Tetragonal AgPdGa6 from first principles

This crystal was derived from LaPdGa6 (P4/mmm) by replacing La by Ag.

How was it computed?
GPAW relaxed the cell in PBE, with GPAW's PBE PAW data sets, plane waves to 500 eV, Gaussian smearing of 0.1 eV. A copy was also relaxed with the machine-learned potential MACE-MPA-0.

Computing times, on virtual CPUs of a shared server
Method | k-points | One run
PBE (GPAW) | 8×8×5 | 58 s on 4 CPUs
r2SCAN (VASP) | 8×8×5 | not given
MACE-MPA-0 | n/a | under 1 s on 1 CPU
One run is the wall time to compute the 8-atom cell from scratch, at fixed geometry with those k-points, plus any analysis of its bands, orbitals and charges, which differs between methods.

The cell's proportions changed by 28% as it relaxed. A machine-learned potential finds that this structure, once disturbed, distorts and gains at least 55 meV per atom. The density of states is a broadened average over interpolated bands, and can be 20% or more from the value at the Fermi level itself.

Where are the atoms?
The crystal is tetragonal, P4/mmm (No. 123), with a = 4.035 Å, c = 9.338 Å. Its sites are Ga 4i (0, 1/2, 0.325), 2h (1/2, 1/2, 0.133); Pd 1b (0, 0, 1/2); Ag 1a (0, 0, 0).

What does the calculation predict?
Method | Formation energy (eV/atom) | Volume per atom (Å³) | Density of states at E_F (states/eV per atom)
PBE | −0.103 | 19.00 | 0.31
MACE-MPA-0 | −0.125 | 18.86 | n/a

It has no band gap in PBE. With 11×11×6 k-points in place of 8×8×5, PBE gives a density of states at E_F of 0.34 states/eV per atom.

What is known of its stability?
At 0 K, MACE-MPA-0 finds it unstable against strain.